Computed properties of Co4PtFe4 (I4/mmm)

Co4PtFe4 was modelled from Co4PtNi4 (I4/mmm) by replacing Ni by Fe.

The geometry is from PBEsol (VASP, 500 eV cutoff) under symmetry constraints. Values from the machine-learned potential MACE-MPA-0 follow a separate relaxation.

Computing times, on virtual CPUs of a shared Intel Xeon server
Method | k-points | One run
PBEsol (VASP) | 10×10×10 | not given
MACE-MPA-0 | n/a | under 1 s on 1 CPU
PBEsol+DMFT (w2dynamics) | 10×10×10 | 11 min on 8 CPUs
One run is the wall time to compute the 9-atom cell from scratch, at fixed geometry with those k-points, plus any analysis of its bands, orbitals and charges, which differs between methods. DMFT's k-points and times are for primitive cells, which can have fewer atoms, and one run covers its bands and all the iterations of its loop.

The density of states is a broadened average over interpolated bands, and can be 20% or more from the value at the Fermi level itself. Bulk Co4PtFe4 was computed with parallel spins. At its relaxed geometry under PBEsol, one antiparallel start ends about 100 meV per magnetic atom higher, and no other order was tried.

data_Co4PtFe4
_symmetry_space_group_name_H-M 'I4/mmm'
_symmetry_Int_Tables_number 139
_cell_length_a 7.585
_cell_length_b 7.585
_cell_length_c 3.556
_cell_angle_alpha 90
_cell_angle_beta 90
_cell_angle_gamma 90
loop_
_atom_site_label
_atom_site_fract_x
_atom_site_fract_y
_atom_site_fract_z
Co1 0 0.3413 0
Fe1 0.3286 0.3286 0
Pt1 0 0 0

Formation energy (eV/atom): PBEsol gives 0.006, MACE-MPA-0 gives 0.005
Spin moment per atom (μB): PBEsol gives 1.88
Volume per atom (Å³): PBEsol gives 11.36, MACE-MPA-0 gives 12.18
Bulk modulus (GPa): MACE-MPA-0 gives 169
Density of states at E_F (states/eV per atom): PBEsol gives 0.88

It has no band gap in PBEsol, and the states at the Fermi level are mainly Fe d and Co d. Dynamical mean-field theory (PBEsol+DMFT in w2dynamics; U = 7.3 eV and J = 0.88 eV on Co d; U = 6.6 eV and J = 0.82 eV on Fe d) describes the paramagnet at 600 K. Such results depend on U and J. The paramagnet is a metal whose quasiparticles are damped, so its mass enhancement is rough. It has a mass enhancement of 3.1 and unscreened d moments of up to 1.7 μB.

At 0 K, MACE-MPA-0 finds no imaginary vibration in a supercell of 72 atoms.